Relaxed structures: W2Mo2CrC5

The Cr and W atoms of W2Mo2CrC5 were arranged in different patterns on the sites that they share. All patterns used one cell of 20 atoms with 6 of these sites, and the atoms and the lattice relaxed.

W2Mo2CrC5 (Pm), Amm2 order with 25% unlike pairs, relaxed in r2SCAN (VASP):
{"group": "Pm", "cell": {"a": 2.884, "b": 2.799, "c": 12.503, "beta": 96.61}, "sites": [["C", "1b", 0.0704, 0.5, 0.1409], ["C", "1b", 0.2642, 0.5, 0.5284], ["C", "1b", 0.4688, 0.5, 0.9377], ["C", "1b", 0.6627, 0.5, 0.3254], ["C", "1b", 0.8671, 0.5, 0.7342], ["Cr", "1a", 0.5999, 0, 0.1998], ["Mo", "1a", 0.0036, 0, 0.0074], ["Mo", "1a", 0.7987, 0, 0.5974], ["W", "1a", 0.1966, 0, 0.3931], ["W", "1a", 0.4012, 0, 0.8025]]}

W2Mo2CrC5 (Pm), Amm2 order with 25% unlike pairs, relaxed in PBEsol (VASP):
{"group": "Pm", "cell": {"a": 2.864, "b": 2.787, "c": 12.419, "beta": 96.61}, "sites": [["C", "1b", 0.0707, 0.5, 0.1413], ["C", "1b", 0.2643, 0.5, 0.5286], ["C", "1b", 0.469, 0.5, 0.938], ["C", "1b", 0.6623, 0.5, 0.3246], ["C", "1b", 0.8669, 0.5, 0.7339], ["Cr", "1a", 0.5999, 0, 0.1998], ["Mo", "1a", 0.0037, 0, 0.0076], ["Mo", "1a", 0.7987, 0, 0.5975], ["W", "1a", 0.1965, 0, 0.3929], ["W", "1a", 0.4013, 0, 0.8026]]}

W2Mo2CrC5 (Cm), relaxed in PBEsol (VASP):
{"group": "Cm", "cell": {"a": 5.726, "b": 5.561, "c": 12.479, "beta": 96.59}, "sites": [["C", "4b", 0.0333, 0.2502, 0.1334], ["C", "4b", 0.1329, 0.2454, 0.5316], ["C", "4b", 0.2323, 0.2542, 0.9292], ["C", "4b", 0.3342, 0.25, 0.3368], ["C", "4b", 0.4338, 0.25, 0.7351], ["Cr", "2a", 0.1005, 0, 0.4022], ["Cr", "2a", 0.2, 0.5, 0.8001], ["Mo", "2a", 0.0006, 0.5, 0.9975], ["Mo", "2a", 0.3989, 0, 0.6001], ["Mo", "2a", 0.4011, 0.5, 0.6001], ["Mo", "2a", 0.4982, 0.5, 0.9975], ["W", "2a", 0.1003, 0.5, 0.4011], ["W", "2a", 0.1997, 0, 0.7986], ["W", "2a", 0.3005, 0, 0.202], ["W", "2a", 0.3005, 0.5, 0.2019]]}

W2Mo2CrC5 (Pm), Amm2 order with 0% unlike pairs, relaxed in r2SCAN (VASP):
{"group": "Pm", "cell": {"a": 2.883, "b": 2.8, "c": 12.503, "beta": 96.61}, "sites": [["C", "1b", 0.0646, 0.5, 0.1291], ["C", "1b", 0.269, 0.5, 0.538], ["C", "1b", 0.4623, 0.5, 0.9246], ["C", "1b", 0.6668, 0.5, 0.3335], ["C", "1b", 0.8707, 0.5, 0.7412], ["Cr", "1a", 0.4001, 0, 0.8002], ["Mo", "1a", 0.8037, 0, 0.6076], ["Mo", "1a", 0.9962, 0, 0.9923], ["W", "1a", 0.2014, 0, 0.4028], ["W", "1a", 0.5987, 0, 0.1975]]}

W2Mo2CrC5 (Pm), Amm2 order with 0% unlike pairs, relaxed in PBEsol (VASP):
{"group": "Pm", "cell": {"a": 2.864, "b": 2.788, "c": 12.417, "beta": 96.61}, "sites": [["C", "1b", 0.0643, 0.5, 0.1285], ["C", "1b", 0.2692, 0.5, 0.5384], ["C", "1b", 0.4621, 0.5, 0.9241], ["C", "1b", 0.6667, 0.5, 0.3334], ["C", "1b", 0.8709, 0.5, 0.7418], ["Cr", "1a", 0.4002, 0, 0.8003], ["Mo", "1a", 0.8039, 0, 0.6079], ["Mo", "1a", 0.996, 0, 0.992], ["W", "1a", 0.2015, 0, 0.4029], ["W", "1a", 0.5985, 0, 0.1972]]}
